Relaxed structures: HfTiO4

Films of HfTiO4 with (010) faces were cut to different thicknesses. Each has the bulk's composition, and bare surfaces. Indices refer to the conventional cell of the ordered crystal (Pc). The in-plane lattice was held at the bulk's, and all atoms relaxed.

The (010) surface of HfTiO4 (Pc), 4.9 Å film, relaxed in LDA (Quantum ESPRESSO):
12
Lattice="5.2594 0.0001 0 -0.5774 4.8599 0 0 0 17.4463" pbc="T T F"
O 3.939 0.34 6.658
O 0.979 2.534 6.658
Ti -0.171 1.437 7.514
Hf 2.17 3.867 7.627
O 1.118 0.164 8.193
O 3.8 2.71 8.193
O 3.748 0.164 9.254
O 1.17 2.71 9.253
Hf -0.459 3.867 9.819
Ti 2.459 1.437 9.933
O 1.31 0.34 10.788
O 3.608 2.534 10.788

The (010) surface of HfTiO4 (Pc), 9.8 Å film, relaxed in LDA (Quantum ESPRESSO):
24
Lattice="5.2594 0.0001 0 -0.5774 4.8599 0 0 0 22.3552" pbc="T T F"
O 4.391 0.623 6.428
O 1.253 2.931 6.489
Hf 2.614 4.233 7.296
Ti 0.202 1.814 7.364
O 1.577 0.496 7.846
O 3.871 2.833 8.046
O 3.721 0.104 9.154
O 0.682 2.311 9.171
Ti 2.089 1.066 9.617
Hf 4.403 3.464 10.014
O 0.742 4.668 10.622
O 2.806 2.42 10.676
O 0.176 2.42 11.679
O 3.372 4.668 11.734
Hf 1.774 3.464 12.341
Ti 4.719 1.066 12.738
O 1.092 0.104 13.201
O 3.312 2.311 13.184
O 1.242 2.833 14.309
O 4.207 0.496 14.509
Ti 2.832 1.814 14.991
Hf -0.015 4.233 15.06
O 1.761 0.623 15.927
O 3.883 2.931 15.866

The (010) surface of HfTiO4 (Pc), 14.7 Å film, relaxed in LDA (Quantum ESPRESSO):
36
Lattice="5.2594 0.0001 0 -0.5774 4.8599 0 0 0 27.2641" pbc="T T F"
O 4.037 0.246 6.542
O 0.988 2.454 6.59
Ti -0.136 1.328 7.487
Hf 2.226 3.776 7.534
O 1.248 0.125 8.236
O 3.814 2.596 8.26
O 3.896 0.148 9.026
O 1.24 2.611 9.078
Ti 2.549 1.369 9.655
Hf -0.367 3.819 9.971
O 1.816 0.116 10.754
O 3.321 2.544 10.865
O 4.536 0.083 11.486
O 0.541 2.679 11.503
Hf 2.233 3.818 12.232
Ti 4.72 1.589 12.572
O 2.913 0.757 13.262
O 3.821 3.097 13.388
O 1.191 3.097 13.876
O 0.284 0.757 14.002
Ti 2.09 1.589 14.692
Hf -0.397 3.818 15.032
O 1.907 0.083 15.778
O 3.171 2.679 15.761
O 0.691 2.544 16.399
O 4.446 0.116 16.51
Hf 2.263 3.819 17.293
Ti -0.081 1.369 17.609
O 1.266 0.148 18.238
O 3.87 2.611 18.186
O 3.877 0.125 19.028
O 1.184 2.596 19.004
Hf -0.404 3.776 19.73
Ti 2.494 1.328 19.778
O 1.408 0.246 20.722
O 3.618 2.454 20.674
